Tetragonal Hf2GeO6 from first principles

This crystal was built from Hf2ZrO6 (I4/mmm; itself made from HfO2 by substitution) by replacing Zr by Ge.

Structure relaxed by PBEsol in the program VASP. Also run on that structure: LAK (VASP). Relaxed separately: the machine-learned potential SevenNet-0.

Computing times, on virtual CPUs of a shared server
Method | k-points | One run
PBEsol (VASP) | 9×9×9 | 4.2 min on 1 CPU
LAK (VASP) | 9×9×9 | 3.9 min on 4 CPUs
SevenNet-0 | n/a | under 1 s on 1 CPU
One run is the wall time to compute the 9-atom cell from scratch, at fixed geometry with those k-points, plus any analysis of its bands, orbitals and charges, which differs between methods.

A machine-learned potential finds that this structure, once disturbed, distorts and gains at least 272 meV per atom.

The crystal is tetragonal, I4/mmm (No. 139), with a = 3.505 Å, c = 14.872 Å. Its sites are O 8g (0, 1/2, 0.0801), 4d (0, 1/2, 1/4); Ge 2b (0, 0, 1/2); Hf 4e (0, 0, 0.1653).

At 0 K, SevenNet-0 finds it unstable, with imaginary vibration at the zone centre (down to 197i cm⁻¹).

Property | Method and value
Band gap (eV) | PBEsol gives 0.00, LAK gives 0.66
Formation energy (eV/atom) | PBEsol gives −2.732, SevenNet-0 gives −2.663
Volume per atom (Å³) | PBEsol gives 10.15, SevenNet-0 gives 10.46

It has no band gap in PBEsol.